Relaxed structures: ScGaAl2O6

Films of ScGaAl2O6 with (10-10) faces were cut to different thicknesses. Each has the bulk's composition, and bare surfaces. The in-plane lattice was held at the bulk's, and all atoms relaxed.

ScGaAl2O6 (P-3m1), relaxed in r2SCAN (VASP):
{"group": "P-3m1", "cell": {"a": 3.14, "c": 11.659}, "sites": [["Al", "2d", "1/3", "2/3", 0.2532], ["Ga", "1b", 0, 0, 0.5], ["O", "2c", 0, 0, 0.2529], ["O", "2d", "1/3", "2/3", 0.0911], ["O", "2d", "1/3", "2/3", 0.417], ["Sc", "1a", 0, 0, 0]]}

The (10-10) surface of ScGaAl2O6 (P-3m1), 5.4 Å film, relaxed in r2SCAN (VASP):
20
Lattice="3.1404 0 0 0 11.6592 0 0 0 17.5405" pbc="T T F"
O 0 1.354 6.415
O 0 4.692 6.705
Al 0 2.974 7.067
O 1.57 8.733 7.062
Sc 1.57 0.432 7.437
Ga 1.57 5.642 7.559
Al 0 8.862 7.738
O 1.57 2.787 7.918
O 0 10.807 8.021
O 0 6.748 8.139
O 1.57 4.911 9.402
O 1.57 0.852 9.52
O 0 8.872 9.622
Al 1.57 2.798 9.802
Ga 0 6.017 9.982
Sc 0 11.227 10.103
O 0 2.926 10.479
Al 1.57 8.686 10.474
O 1.57 6.968 10.836
O 1.57 10.305 11.125

The (10-10) surface of ScGaAl2O6 (P-3m1), 5.4 Å film, relaxed in PBEsol (VASP):
20
Lattice="3.1458 0 0 0 11.6397 0 0 0 17.5405" pbc="T T F"
O 0 1.333 6.421
O 0 4.693 6.693
O 1.573 8.712 7.049
Al 0 2.966 7.058
Sc 1.573 0.441 7.454
Ga 1.573 5.633 7.558
Al 0 8.844 7.735
O 1.573 2.775 7.913
O 0 10.794 8.025
O 0 6.743 8.14
O 1.573 4.897 9.401
O 1.573 0.846 9.516
O 0 8.865 9.628
Al 1.573 2.796 9.806
Ga 0 6.006 9.983
Sc 0 11.199 10.087
O 0 2.928 10.492
Al 1.573 8.674 10.483
O 1.573 6.947 10.848
O 1.573 10.307 11.12

The (10-10) surface of ScGaAl2O6 (P-3m1), 8.2 Å film, relaxed in r2SCAN (VASP):
30
Lattice="3.1404 0 0 0 11.6592 0 0 0 20.2648" pbc="T T F"
O 0 1.356 6.283
O 0 4.778 6.631
Al 0 3.026 6.839
Sc 1.57 0.395 7.31
O 1.57 8.693 7.315
Ga 1.57 5.677 7.605
O 1.57 2.876 7.699
Al 0 8.916 7.987
O 0 10.857 8.043
O 0 6.648 8.322
O 1.57 1.049 9.286
O 1.57 4.755 9.397
Al 1.57 2.904 9.554
O 0 8.873 9.849
Sc 0 0 10.132
Ga 0 5.83 10.132
O 0 2.786 10.416
Al 1.57 8.755 10.711
O 1.57 6.904 10.868
O 1.57 10.61 10.979
O 0 5.011 11.942
O 0 0.802 12.221
Al 0 2.743 12.278
O 1.57 8.783 12.566
Ga 1.57 5.982 12.659
O 1.57 2.966 12.949
Sc 1.57 11.264 12.954
Al 0 8.634 13.426
O 0 6.881 13.634
O 0 10.303 13.982

The (10-10) surface of ScGaAl2O6 (P-3m1), 8.2 Å film, relaxed in PBEsol (VASP):
30
Lattice="3.1458 0 0 0 11.6397 0 0 0 20.2648" pbc="T T F"
O 0 1.338 6.285
O 0 4.781 6.627
Al 0 3.018 6.829
Sc 1.573 0.403 7.322
O 1.573 8.668 7.295
Ga 1.573 5.678 7.603
O 1.573 2.858 7.694
Al 0 8.897 7.977
O 0 10.847 8.042
O 0 6.651 8.323
O 1.573 1.036 9.286
O 1.573 4.749 9.393
Al 1.573 2.893 9.554
O 0 8.869 9.847
Sc 0 0 10.132
Ga 0 5.82 10.132
O 0 2.77 10.417
Al 1.573 8.746 10.71
O 1.573 6.89 10.872
O 1.573 10.604 10.979
O 0 4.989 11.942
O 0 0.793 12.223
Al 0 2.742 12.288
O 1.573 8.782 12.571
Ga 1.573 5.962 12.661
Sc 1.573 11.236 12.942
O 1.573 2.972 12.969
Al 0 8.622 13.435
O 0 6.859 13.638
O 0 10.302 13.98

The (10-10) surface of ScGaAl2O6 (P-3m1), 10.9 Å film, relaxed in r2SCAN (VASP):
40
Lattice="3.1404 0 0 0 11.6592 0 0 0 22.9891" pbc="T T F"
O 0 1.363 6.286
O 0 4.836 6.659
Al 0 3.059 6.798
Sc 1.57 0.363 7.293
O 1.57 8.596 7.367
O 1.57 2.918 7.637
Ga 1.57 5.74 7.634
O 0 10.788 8.012
Al 0 8.772 8.063
O 0 6.699 8.393
O 1.57 1.033 9.244
Al 1.57 2.895 9.446
O 1.57 4.79 9.387
O 0 8.873 9.958
Sc 0 11.492 10.061
Ga 0 5.809 10.187
O 0 2.91 10.29
Al 1.57 8.757 10.874
O 1.57 6.834 10.994
O 1.57 10.63 11.057
O 0 1.029 11.933
O 0 4.826 11.995
Al 0 2.902 12.115
O 1.57 8.749 12.699
Ga 1.57 5.85 12.802
Sc 1.57 0.168 12.928
O 1.57 2.786 13.031
Al 0 8.764 13.543
O 0 6.869 13.602
O 0 10.627 13.746
O 1.57 4.96 14.596
Al 1.57 2.887 14.927
O 1.57 0.871 14.978
Ga 0 5.919 15.355
O 0 8.741 15.352
O 0 3.064 15.622
Sc 0 11.296 15.696
Al 1.57 8.6 16.191
O 1.57 6.823 16.33
O 1.57 10.296 16.704

The (10-10) surface of ScGaAl2O6 (P-3m1), 10.9 Å film, relaxed in PBEsol (VASP):
40
Lattice="3.1458 0 0 0 11.6397 0 0 0 22.9891" pbc="T T F"
O 0 1.339 6.282
O 0 4.83 6.647
Al 0 3.045 6.784
Sc 1.573 0.379 7.308
O 1.573 8.574 7.338
O 1.573 2.888 7.629
Ga 1.573 5.735 7.626
Al 0 8.771 8.042
O 0 10.778 8.01
O 0 6.693 8.387
O 1.573 1.015 9.252
Al 1.573 2.879 9.446
O 1.573 4.78 9.377
O 0 8.879 9.948
Sc 0 11.451 10.061
Ga 0 5.794 10.181
O 0 2.906 10.291
Al 1.573 8.747 10.87
O 1.573 6.821 10.991
O 1.573 10.621 11.065
O 0 1.018 11.925
O 0 4.818 11.999
Al 0 2.893 12.119
O 1.573 8.734 12.698
Ga 1.573 5.846 12.808
Sc 1.573 0.189 12.928
O 1.573 2.76 13.041
Al 0 8.761 13.544
O 0 6.86 13.612
O 0 10.625 13.737
O 1.573 4.946 14.602
Al 1.573 2.869 14.947
O 1.573 0.862 14.979
Ga 0 5.904 15.363
O 0 8.752 15.36
O 0 3.065 15.651
Sc 0 11.261 15.681
Al 1.573 8.594 16.205
O 1.573 6.81 16.342
O 1.573 10.3 16.707
